Computed properties of YHfIr2 (P4/mmm)

YHfIr2 was derived from ScHfIr2 (P4/mmm) by replacing Sc by Y.

The geometry is from PBEsol (our DFT code, 420 eV cutoff) under symmetry constraints. Values from the machine-learned potential SevenNet-l3i5 follow a separate relaxation.

Computing times, on virtual CPUs of a shared AMD EPYC server
Method | k-points | One run
PBEsol (our DFT code) | 11×11×5 | 18 s on 1 CPU
r2SCAN (our DFT code) | 11×11×5 | 31 s on 1 CPU
MS1 (VASP) | 11×11×5 | not given
HSE06 (our DFT code) | 9×9×4 | 49 s on 2 CPUs
SevenNet-l3i5 | n/a | under 1 s on 1 CPU
One run is the wall time to compute the 4-atom cell from scratch, at fixed geometry with those k-points, plus any analysis of its bands, orbitals and charges, which differs between methods.

The plasma energy is the unscreened one, from the bands' slopes on the Fermi surface, which was sampled on a fine grid of its own, and not on the k-mesh. It is not the plasmon's energy, which is shifted by transitions between bands. Among metals that have been measured, Drude fits to optical data mostly come within 10% of such values for simple and noble metals. They are up to about 40% lower for transition metals and their compounds, and lower still for strongly correlated ones. The mean over directions is a root mean square, and can be far from the value in any one direction: here the values in the basal plane and along c differ by a factor of up to 1.5. Spin-orbit coupling can matter with Hf and Ir: in tests on metals with 5d elements, it lowered the plasma energy by 5% typically and 17% at most. The resistivity is only the part that phonons cause in a perfect, ordered crystal, by the Boltzmann equation with harmonic phonons and no thermal expansion. In tests, half of 74 compounds measured 1.1 to 2 times r2SCAN's value, or 1.2 to 2.1 times PBEsol's, in part from their defects. A quarter measured more, carbides often several times as much, and a few about a third less than was computed. Spin-orbit coupling is left out, and can matter with Hf or Ir: in tests with Ta, W, Re, Ir and Pt, leaving it out put the resistivity 4 to 36% low. The mean over directions is the inverse of the mean conductivity, and is near a polycrystal's value.

Tetragonal, P4/mmm (No. 123), with a = 3.190 Å, c = 7.179 Å
Y 1a (0, 0, 0)
Hf 1b (0, 0, 1/2)
Ir 2h (1/2, 1/2, 0.277)

Property | PBEsol | SevenNet-l3i5
Formation energy (eV/atom) | −0.840 | −0.939
Volume per atom (Å³) | 18.26 | 19.19
Resistivity from phonons at 300 K (mean over directions), in μΩ cm | 21.7 | n/a
Drude plasma energy (mean over directions), in eV | 4.78 | n/a

It has no band gap in PBEsol, and the states at the Fermi level are mainly Ir d and Y d. It has none in HSE06 either.

At 0 K, PBEsol finds no imaginary vibration in a supercell of 128 atoms.